Relaxed structures: Zr2TiVN4

Films of Zr2TiVN4 with (11-20) faces were cut to different thicknesses. Each has the bulk's composition, and bare surfaces. The in-plane lattice was held at the bulk's, and all atoms relaxed.

Zr2TiVN4 (R3m), relaxed in r2SCAN:
{"group": "R3m", "cell": {"a": 3.114, "c": 30.165}, "sites": [["N", "3a", 0, 0, 0.1319], ["N", "3a", 0, 0, 0.3763], ["N", "3a", 0, 0, 0.6182], ["N", "3a", 0, 0, 0.8741], ["Ti", "3a", 0, 0, 0.2448], ["V", "3a", 0, 0, 0.5028], ["Zr", "3a", 0, 0, 0.7546], ["Zr", "3a", 0, 0, 0.9973]]}

Zr2TiVN4 (R3m), relaxed in PBEsol:
{"group": "R3m", "cell": {"a": 3.088, "c": 29.985}, "sites": [["N", "3a", 0, 0, 0.1325], ["N", "3a", 0, 0, 0.3762], ["N", "3a", 0, 0, 0.6179], ["N", "3a", 0, 0, 0.8738], ["Ti", "3a", 0, 0, 0.2451], ["V", "3a", 0, 0, 0.5027], ["Zr", "3a", 0, 0, 0.7545], ["Zr", "3a", 0, 0, 0.9972]]}

Zr2TiVN4 (R3m), relaxed in r2SCAN+D3(BJ)-ATM:
{"group": "R3m", "cell": {"a": 3.106, "c": 30.105}, "sites": [["N", "3a", 0, 0, 0.1259], ["N", "3a", 0, 0, 0.3819], ["N", "3a", 0, 0, 0.6237], ["N", "3a", 0, 0, 0.868], ["Ti", "3a", 0, 0, 0.7552], ["V", "3a", 0, 0, 0.4971], ["Zr", "3a", 0, 0, 0.0027], ["Zr", "3a", 0, 0, 0.2454]]}

The (11-20) surface of Zr2TiVN4 (R3m), 4.6 Å film, relaxed in r2SCAN:
24
Lattice="10.2146 -0.004 0 -0.947 5.309 0 0 0 16.0881" pbc="T T F"
N 8.71 0.594 6.542
Zr 2.387 1.315 6.466
Zr 9.649 2.567 6.511
N 0.489 4.66 6.47
N 6.007 1.968 6.594
N 3.417 3.353 6.629
Ti 6.827 3.849 6.723
V 5.219 0.288 6.882
N 3.691 0.808 8.044
Ti 7.443 1.268 8.044
N 0.933 1.975 8.044
V 4.537 2.674 8.044
N 8.268 3.211 8.044
Zr 1.933 4.027 8.044
N 5.585 4.626 8.044
Zr 9.208 5.223 8.044
V 5.219 0.288 9.206
Ti 6.827 3.849 9.365
N 8.71 0.594 9.546
N 6.007 1.968 9.494
N 3.417 3.353 9.459
Zr 2.387 1.315 9.623
Zr 9.649 2.567 9.577
N 0.489 4.66 9.618

The (11-20) surface of Zr2TiVN4 (R3m), 4.6 Å film, relaxed in PBEsol:
24
Lattice="10.1527 0 0 -0.9392 5.2654 0 0 0 16.0881" pbc="T T F"
N 8.641 0.572 6.54
Zr 2.381 1.323 6.505
Zr 9.593 2.562 6.536
N 0.488 4.622 6.46
N 5.959 1.927 6.594
N 3.42 3.367 6.614
Ti 6.788 3.831 6.723
V 5.18 0.23 6.865
N 3.724 0.795 8.044
Ti 7.387 1.256 8.044
N 0.93 1.967 8.044
V 4.523 2.682 8.044
N 8.196 3.193 8.044
Zr 1.908 4.006 8.044
N 5.541 4.59 8.044
Zr 9.154 5.192 8.044
V 5.18 0.23 9.223
Ti 6.788 3.831 9.365
N 8.641 0.572 9.548
N 5.959 1.927 9.494
N 3.42 3.367 9.474
Zr 2.381 1.323 9.583
Zr 9.593 2.562 9.552
N 0.488 4.622 9.628

The (11-20) surface of Zr2TiVN4 (R3m), 6.2 Å film, relaxed in r2SCAN:
32
Lattice="10.2146 -0.004 0 -0.947 5.309 0 0 0 17.6321" pbc="T T F"
Zr 2.349 1.339 6.434
Zr 9.647 2.55 6.385
N 8.682 0.626 6.55
N 0.477 4.682 6.468
N 6.018 1.961 6.57
N 3.409 3.345 6.58
Ti 6.844 3.825 6.743
V 5.223 0.236 6.934
V 4.652 2.716 7.816
N 3.804 0.787 8.047
Ti 7.381 1.274 7.976
N 0.929 1.996 7.952
N 8.255 3.224 8.008
Zr 1.924 4.027 7.956
N 5.554 4.598 8.049
Zr 9.208 5.252 7.979
N 8.728 0.57 9.624
N 6.027 1.943 9.583
N 3.33 3.441 9.585
Zr 2.398 1.373 9.676
Zr 9.681 2.597 9.653
Ti 6.907 3.929 9.656
N 0.456 4.65 9.68
V 5.126 0.061 9.816
V 4.75 2.89 10.698
Ti 7.318 1.17 10.889
N 3.882 0.69 11.052
N 8.208 3.281 11.082
N 5.545 4.615 11.062
N 0.951 2.028 11.164
Zr 1.876 3.993 11.198
Zr 9.173 5.204 11.247

The (11-20) surface of Zr2TiVN4 (R3m), 6.2 Å film, relaxed in PBEsol:
32
Lattice="10.1527 0 0 -0.9392 5.2654 0 0 0 17.6321" pbc="T T F"
N 0.464 4.623 6.45
N 8.607 0.589 6.55
Zr 2.409 1.382 6.493
Zr 9.601 2.575 6.473
N 5.948 1.916 6.619
N 3.409 3.394 6.561
Ti 6.797 3.843 6.775
V 5.154 0.099 6.955
N 0.929 1.988 7.934
V 4.644 2.675 7.882
N 3.786 0.78 8.043
Ti 7.33 1.258 7.968
N 8.195 3.206 7.997
Zr 1.893 4.005 7.972
Zr 9.167 5.23 7.981
N 5.527 4.56 8.087
N 5.996 1.927 9.545
N 8.665 0.574 9.635
N 3.317 3.413 9.589
Zr 2.362 1.372 9.66
Zr 9.636 2.597 9.651
Ti 6.861 3.891 9.664
N 0.459 4.62 9.698
V 5.114 0.043 9.75
V 4.685 2.732 10.677
Ti 7.266 1.21 10.857
N 5.479 4.549 11.013
N 3.879 0.761 11.071
N 8.137 3.221 11.082
Zr 1.939 4.015 11.139
N 0.934 1.99 11.182
Zr 9.132 5.208 11.159

The (11-20) surface of Zr2TiVN4 (R3m), 7.7 Å film, relaxed in r2SCAN:
40
Lattice="10.2146 -0.004 0 -0.947 5.309 0 0 0 19.1761" pbc="T T F"
Zr 2.384 1.287 6.374
Zr 9.657 2.523 6.443
N 0.493 4.661 6.43
N 8.638 0.596 6.546
N 6.017 2.02 6.608
N 3.462 3.328 6.652
Ti 6.796 3.905 6.789
V 5.23 0.332 6.911
N 0.939 1.982 7.93
V 4.61 2.649 7.895
Zr 1.93 4.013 7.893
Zr 9.213 5.237 7.884
N 3.795 0.743 8.05
Ti 7.367 1.295 8.011
N 8.228 3.25 7.989
N 5.537 4.617 8.096
V 5.205 0.092 9.588
N 8.733 0.571 9.588
Zr 2.396 1.376 9.588
N 6.041 2.013 9.588
Zr 9.678 2.602 9.588
N 3.376 3.395 9.588
Ti 6.86 3.869 9.588
N 0.482 4.642 9.588
N 3.795 0.743 11.126
N 5.537 4.617 11.08
Ti 7.367 1.295 11.165
N 0.939 1.982 11.246
N 8.228 3.25 11.187
V 4.61 2.649 11.281
Zr 1.93 4.013 11.283
Zr 9.213 5.237 11.292
V 5.23 0.332 12.265
Ti 6.796 3.905 12.387
N 3.462 3.328 12.525
N 8.638 0.596 12.63
N 6.017 2.02 12.568
Zr 9.657 2.523 12.733
N 0.493 4.661 12.746
Zr 2.384 1.287 12.803

The (11-20) surface of Zr2TiVN4 (R3m), 7.7 Å film, relaxed in PBEsol:
40
Lattice="10.1527 0 0 -0.9392 5.2654 0 0 0 19.1761" pbc="T T F"
N 0.485 4.621 6.421
Zr 2.406 1.316 6.456
Zr 9.586 2.547 6.495
N 8.576 0.578 6.553
N 5.964 1.952 6.637
N 3.464 3.372 6.619
Ti 6.756 3.87 6.794
V 5.182 0.211 6.933
N 0.941 1.977 7.933
V 4.598 2.622 7.91
Zr 1.916 4.001 7.912
Zr 9.159 5.209 7.899
Ti 7.333 1.282 8.013
N 8.165 3.224 8.005
N 3.793 0.747 8.061
N 5.5 4.581 8.12
V 5.131 0.097 9.588
N 8.662 0.565 9.588
Zr 2.377 1.385 9.588
N 5.986 1.977 9.588
Zr 9.626 2.584 9.588
N 3.387 3.378 9.588
Ti 6.83 3.854 9.588
N 0.479 4.614 9.588
N 3.793 0.747 11.115
N 5.5 4.581 11.056
Ti 7.333 1.282 11.163
N 0.941 1.977 11.244
N 8.165 3.224 11.171
V 4.598 2.622 11.266
Zr 1.916 4.001 11.264
Zr 9.159 5.209 11.277
V 5.182 0.211 12.243
Ti 6.756 3.87 12.382
N 5.964 1.952 12.539
N 8.576 0.578 12.624
N 3.464 3.372 12.557
Zr 2.406 1.316 12.72
Zr 9.586 2.547 12.681
N 0.485 4.621 12.756

The (11-20) surface of Zr2TiVN4 (R3m), 7.7 Å film, relaxed in r2SCAN+D3(BJ)-ATM:
40
Lattice="10.194 -0.0034 0 -0.9448 5.2967 0 0 0 19.1761" pbc="T T F"
Zr 2.383 1.291 6.378
Zr 9.637 2.52 6.446
N 0.492 4.65 6.431
N 8.617 0.592 6.548
N 6.003 2.01 6.611
N 3.459 3.328 6.651
Ti 6.783 3.893 6.791
V 5.217 0.318 6.916
N 0.939 1.979 7.932
V 4.606 2.645 7.903
Zr 1.926 4.006 7.897
Zr 9.195 5.227 7.888
Ti 7.351 1.29 8.014
N 8.211 3.242 7.992
N 3.788 0.744 8.053
N 5.526 4.605 8.101
V 5.191 0.092 9.588
N 8.714 0.568 9.588
Zr 2.39 1.375 9.588
N 6.025 2.007 9.588
Zr 9.658 2.597 9.588
N 3.37 3.39 9.588
Ti 6.849 3.865 9.588
N 0.481 4.633 9.588
N 3.788 0.744 11.123
N 5.526 4.605 11.075
Ti 7.351 1.29 11.162
N 0.939 1.979 11.244
N 8.211 3.242 11.184
V 4.606 2.645 11.273
Zr 1.926 4.006 11.28
Zr 9.195 5.227 11.289
V 5.217 0.318 12.261
Ti 6.783 3.893 12.385
N 3.459 3.328 12.525
N 8.617 0.592 12.628
N 6.003 2.01 12.565
Zr 9.637 2.52 12.73
N 0.492 4.65 12.745
Zr 2.383 1.291 12.798
